Relaxed structures: Ta7NbC4

In Ta7NbC4, one C atom in 16 (site 4 of 4) was replaced by N, Cl or Ge. All runs used one cell of 48 atoms, in which the atoms and the lattice relaxed.

N substituting for C (site 4 of 4) in Ta7NbC4 (P3m1), 1 in 16, relaxed in r2SCAN:
{"group": "P3m1", "cell": {"a": 6.217, "c": 19.783}, "sites": [["C", "1a", 0, 0, 0.0001], ["C", "1a", 0, 0, 0.5008], ["C", "1a", 0, 0, 0.7501], ["C", "3d", 0.0001, 0.5, 0.5007], ["C", "3d", 0.5, 0, 0.2495], ["C", "3d", 0.5, 0, 0.0001], ["C", "3d", 0.5, 0, 0.7502], ["N", "1a", 0, 0, 0.2494], ["Nb", "1c", "2/3", "1/3", 0.4361], ["Nb", "3d", 0.1666, 0.3332, 0.4364], ["Ta", "1b", "1/3", "2/3", 0.0639], ["Ta", "1b", "1/3", "2/3", 0.3129], ["Ta", "1b", "1/3", "2/3", 0.5637], ["Ta", "1b", "1/3", "2/3", 0.8138], ["Ta", "1c", "2/3", "1/3", 0.1861], ["Ta", "1c", "2/3", "1/3", 0.6865], ["Ta", "1c", "2/3", "1/3", 0.9365], ["Ta", "3d", 0.1667, 0.3333, 0.6865], ["Ta", "3d", 0.1667, 0.3334, 0.9365], ["Ta", "3d", 0.167, 0.334, 0.186], ["Ta", "3d", 0.3333, 0.1666, 0.0637], ["Ta", "3d", 0.3333, 0.1667, 0.8138], ["Ta", "3d", 0.3334, 0.1667, 0.5637], ["Ta", "3d", 0.334, 0.167, 0.313]]}

N substituting for C (site 4 of 4) in Ta7NbC4 (P3m1), 1 in 16, relaxed in PBEsol:
{"group": "P3m1", "cell": {"a": 6.196, "c": 19.652}, "sites": [["C", "1a", 0, 0, 0.0004], ["C", "1a", 0, 0, 0.5003], ["C", "1a", 0, 0, 0.75], ["C", "3d", 0.0001, 0.5, 0.5002], ["C", "3d", 0.0001, 0.5001, 0.0003], ["C", "3d", 0.5, 0, 0.2497], ["C", "3d", 0.5, 0.0001, 0.7501], ["N", "1a", 0, 0, 0.2496], ["Nb", "1c", "2/3", "1/3", 0.4364], ["Nb", "3d", 0.1665, 0.3331, 0.4366], ["Ta", "1b", "1/3", "2/3", 0.0638], ["Ta", "1b", "1/3", "2/3", 0.3127], ["Ta", "1b", "1/3", "2/3", 0.5628], ["Ta", "1b", "1/3", "2/3", 0.8133], ["Ta", "1c", "2/3", "1/3", 0.1868], ["Ta", "1c", "2/3", "1/3", 0.6868], ["Ta", "1c", "2/3", "1/3", 0.9372], ["Ta", "3d", 0.1667, 0.3333, 0.9371], ["Ta", "3d", 0.1667, 0.3334, 0.6867], ["Ta", "3d", 0.1668, 0.3337, 0.1869], ["Ta", "3d", 0.3333, 0.1666, 0.0636], ["Ta", "3d", 0.3333, 0.1666, 0.8133], ["Ta", "3d", 0.3334, 0.1667, 0.5629], ["Ta", "3d", 0.3337, 0.1669, 0.3125]]}

N substituting for C (site 4 of 4) in Ta7NbC4 (P3m1), 1 in 16, relaxed in r2SCAN+SOC:
{"group": "P3m1", "cell": {"a": 6.216, "c": 19.776}, "sites": [["C", "1a", 0, 0, 0.0001], ["C", "1a", 0, 0, 0.5009], ["C", "1a", 0, 0, 0.7502], ["C", "3d", 0, 0.5, 0.0001], ["C", "3d", 0.0001, 0.5, 0.5008], ["C", "3d", 0.5, 0, 0.2495], ["C", "3d", 0.5, 0, 0.7502], ["N", "1a", 0, 0, 0.2494], ["Nb", "1c", "2/3", "1/3", 0.4362], ["Nb", "3d", 0.1666, 0.3331, 0.4365], ["Ta", "1b", "1/3", "2/3", 0.0637], ["Ta", "1b", "1/3", "2/3", 0.3127], ["Ta", "1b", "1/3", "2/3", 0.5637], ["Ta", "1b", "1/3", "2/3", 0.8136], ["Ta", "1c", "2/3", "1/3", 0.1862], ["Ta", "1c", "2/3", "1/3", 0.6867], ["Ta", "1c", "2/3", "1/3", 0.9366], ["Ta", "3d", 0.1667, 0.3333, 0.9366], ["Ta", "3d", 0.1667, 0.3334, 0.6867], ["Ta", "3d", 0.167, 0.334, 0.1861], ["Ta", "3d", 0.3332, 0.1666, 0.0635], ["Ta", "3d", 0.3333, 0.1667, 0.8136], ["Ta", "3d", 0.3334, 0.1667, 0.5637], ["Ta", "3d", 0.334, 0.167, 0.3128]]}

Cl substituting for C (site 4 of 4) in Ta7NbC4 (P3m1), 1 in 16, relaxed in r2SCAN:
{"group": "P3m1", "cell": {"a": 6.256, "c": 19.843}, "sites": [["C", "1a", 0, 0, 0.5022], ["C", "1a", 0, 0, 0.7501], ["C", "1a", 0, 0, 0.9987], ["C", "3d", 0.0009, 0.5004, 0.5025], ["C", "3d", 0.5, 0, 0.7501], ["C", "3d", 0.5001, 0.0001, 0.2495], ["C", "3d", 0.5004, 0.0007, 0.9983], ["Cl", "1a", 0, 0, 0.2497], ["Nb", "1c", "2/3", "1/3", 0.4387], ["Nb", "3d", 0.1667, 0.3334, 0.4387], ["Ta", "1b", "1/3", "2/3", 0.0613], ["Ta", "1b", "1/3", "2/3", 0.3121], ["Ta", "1b", "1/3", "2/3", 0.5648], ["Ta", "1b", "1/3", "2/3", 0.8131], ["Ta", "1c", "2/3", "1/3", 0.1867], ["Ta", "1c", "2/3", "1/3", 0.6872], ["Ta", "1c", "2/3", "1/3", 0.9354], ["Ta", "3d", 0.1666, 0.3332, 0.9356], ["Ta", "3d", 0.1666, 0.3332, 0.6872], ["Ta", "3d", 0.1762, 0.3524, 0.1815], ["Ta", "3d", 0.3332, 0.1666, 0.5645], ["Ta", "3d", 0.3332, 0.1666, 0.8131], ["Ta", "3d", 0.3333, 0.1667, 0.0613], ["Ta", "3d", 0.3532, 0.1766, 0.3176]]}

Cl substituting for C (site 4 of 4) in Ta7NbC4 (P3m1), 1 in 16, relaxed in PBEsol:
{"group": "P3m1", "cell": {"a": 6.227, "c": 19.731}, "sites": [["C", "1a", 0, 0, 0.5018], ["C", "1a", 0, 0, 0.7501], ["C", "1a", 0, 0, 0.9988], ["C", "3d", 0.0009, 0.5005, 0.502], ["C", "3d", 0.5, 0, 0.7501], ["C", "3d", 0.5001, 0.0001, 0.2496], ["C", "3d", 0.5004, 0.0007, 0.9986], ["Cl", "1a", 0, 0, 0.2498], ["Nb", "1c", "2/3", "1/3", 0.4385], ["Nb", "3d", 0.1666, 0.3332, 0.4388], ["Ta", "1b", "1/3", "2/3", 0.0616], ["Ta", "1b", "1/3", "2/3", 0.3123], ["Ta", "1b", "1/3", "2/3", 0.5643], ["Ta", "1b", "1/3", "2/3", 0.813], ["Ta", "1c", "2/3", "1/3", 0.1869], ["Ta", "1c", "2/3", "1/3", 0.6871], ["Ta", "1c", "2/3", "1/3", 0.9357], ["Ta", "3d", 0.1666, 0.3332, 0.936], ["Ta", "3d", 0.1666, 0.3332, 0.6873], ["Ta", "3d", 0.1759, 0.3518, 0.1823], ["Ta", "3d", 0.3332, 0.1666, 0.564], ["Ta", "3d", 0.3332, 0.1666, 0.0614], ["Ta", "3d", 0.3332, 0.1666, 0.8128], ["Ta", "3d", 0.3524, 0.1762, 0.3171]]}

Cl substituting for C (site 4 of 4) in Ta7NbC4 (P3m1), 1 in 16, relaxed in r2SCAN+SOC:
{"group": "P3m1", "cell": {"a": 6.253, "c": 19.838}, "sites": [["C", "1a", 0, 0, 0.5022], ["C", "1a", 0, 0, 0.7501], ["C", "1a", 0, 0, 0.9987], ["C", "3d", 0, 0.5, 0.7501], ["C", "3d", 0.0009, 0.5004, 0.5026], ["C", "3d", 0.5001, 0.0001, 0.2495], ["C", "3d", 0.5004, 0.0007, 0.9983], ["Cl", "1a", 0, 0, 0.2497], ["Nb", "1c", "2/3", "1/3", 0.4387], ["Nb", "3d", 0.1667, 0.3334, 0.4386], ["Ta", "1b", "1/3", "2/3", 0.0611], ["Ta", "1b", "1/3", "2/3", 0.3121], ["Ta", "1b", "1/3", "2/3", 0.5648], ["Ta", "1b", "1/3", "2/3", 0.8131], ["Ta", "1c", "2/3", "1/3", 0.1867], ["Ta", "1c", "2/3", "1/3", 0.6872], ["Ta", "1c", "2/3", "1/3", 0.9354], ["Ta", "3d", 0.1666, 0.3331, 0.9356], ["Ta", "3d", 0.1666, 0.3333, 0.6872], ["Ta", "3d", 0.1764, 0.3527, 0.1816], ["Ta", "3d", 0.3332, 0.1666, 0.5645], ["Ta", "3d", 0.3332, 0.1666, 0.813], ["Ta", "3d", 0.3335, 0.1668, 0.0614], ["Ta", "3d", 0.3534, 0.1767, 0.3176]]}

Ge substituting for C (site 4 of 4) in Ta7NbC4 (P3m1), 1 in 16, relaxed in r2SCAN:
{"group": "P3m1", "cell": {"a": 6.268, "c": 19.906}, "sites": [["C", "1a", 0, 0, 0.5029], ["C", "1a", 0, 0, 0.7502], ["C", "1a", 0, 0, 0.9978], ["C", "3d", 0, 0.5, 0.2494], ["C", "3d", 0.0008, 0.5004, 0.5036], ["C", "3d", 0.5, 0, 0.7502], ["C", "3d", 0.5004, 0.0009, 0.9972], ["Ge", "1a", 0, 0, 0.2498], ["Nb", "1c", "2/3", "1/3", 0.4411], ["Nb", "3d", 0.1671, 0.3342, 0.4395], ["Ta", "1b", "1/3", "2/3", 0.059], ["Ta", "1b", "1/3", "2/3", 0.3112], ["Ta", "1b", "1/3", "2/3", 0.5658], ["Ta", "1b", "1/3", "2/3", 0.8127], ["Ta", "1c", "2/3", "1/3", 0.1871], ["Ta", "1c", "2/3", "1/3", 0.6876], ["Ta", "1c", "2/3", "1/3", 0.9344], ["Ta", "3d", 0.1663, 0.3326, 0.9346], ["Ta", "3d", 0.1668, 0.3336, 0.6874], ["Ta", "3d", 0.1773, 0.3545, 0.1795], ["Ta", "3d", 0.3325, 0.1663, 0.5656], ["Ta", "3d", 0.3336, 0.1668, 0.813], ["Ta", "3d", 0.3339, 0.167, 0.0606], ["Ta", "3d", 0.3558, 0.1779, 0.3195]]}

Ge substituting for C (site 4 of 4) in Ta7NbC4 (P3m1), 1 in 16, relaxed in PBEsol:
{"group": "P3m1", "cell": {"a": 6.237, "c": 19.812}, "sites": [["C", "1a", 0, 0, 0.5027], ["C", "1a", 0, 0, 0.7501], ["C", "1a", 0, 0, 0.9978], ["C", "3d", 0.001, 0.5005, 0.5034], ["C", "3d", 0.5, 0, 0.7501], ["C", "3d", 0.5, 0, 0.2496], ["C", "3d", 0.5005, 0.001, 0.9972], ["Ge", "1a", 0, 0, 0.25], ["Nb", "1c", "2/3", "1/3", 0.4414], ["Nb", "3d", 0.1671, 0.3342, 0.4398], ["Ta", "1b", "1/3", "2/3", 0.0588], ["Ta", "1b", "1/3", "2/3", 0.3111], ["Ta", "1b", "1/3", "2/3", 0.5653], ["Ta", "1b", "1/3", "2/3", 0.8124], ["Ta", "1c", "2/3", "1/3", 0.1875], ["Ta", "1c", "2/3", "1/3", 0.6877], ["Ta", "1c", "2/3", "1/3", 0.9347], ["Ta", "3d", 0.1663, 0.3326, 0.9348], ["Ta", "3d", 0.1668, 0.3336, 0.6874], ["Ta", "3d", 0.1777, 0.3555, 0.1798], ["Ta", "3d", 0.3325, 0.1663, 0.5652], ["Ta", "3d", 0.3337, 0.1668, 0.8128], ["Ta", "3d", 0.3339, 0.1669, 0.0604], ["Ta", "3d", 0.3569, 0.1785, 0.3197]]}

Ge substituting for C (site 4 of 4) in Ta7NbC4 (P3m1), 1 in 16, relaxed in r2SCAN+SOC:
{"group": "P3m1", "cell": {"a": 6.268, "c": 19.891}, "sites": [["C", "1a", 0, 0, 0.503], ["C", "1a", 0, 0, 0.7502], ["C", "1a", 0, 0, 0.9979], ["C", "3d", 0, 0.5, 0.7502], ["C", "3d", 0, 0.5, 0.2494], ["C", "3d", 0.0009, 0.5005, 0.5036], ["C", "3d", 0.5005, 0.0009, 0.9973], ["Ge", "1a", 0, 0, 0.2498], ["Nb", "1c", "2/3", "1/3", 0.4409], ["Nb", "3d", 0.1671, 0.3341, 0.4396], ["Ta", "1b", "1/3", "2/3", 0.0591], ["Ta", "1b", "1/3", "2/3", 0.3112], ["Ta", "1b", "1/3", "2/3", 0.5657], ["Ta", "1b", "1/3", "2/3", 0.8126], ["Ta", "1c", "2/3", "1/3", 0.187], ["Ta", "1c", "2/3", "1/3", 0.6877], ["Ta", "1c", "2/3", "1/3", 0.9345], ["Ta", "3d", 0.1663, 0.3326, 0.9348], ["Ta", "3d", 0.1668, 0.3336, 0.6874], ["Ta", "3d", 0.1774, 0.3548, 0.1797], ["Ta", "3d", 0.3326, 0.1663, 0.5655], ["Ta", "3d", 0.3336, 0.1668, 0.8129], ["Ta", "3d", 0.3339, 0.1669, 0.0605], ["Ta", "3d", 0.3559, 0.1779, 0.3193]]}
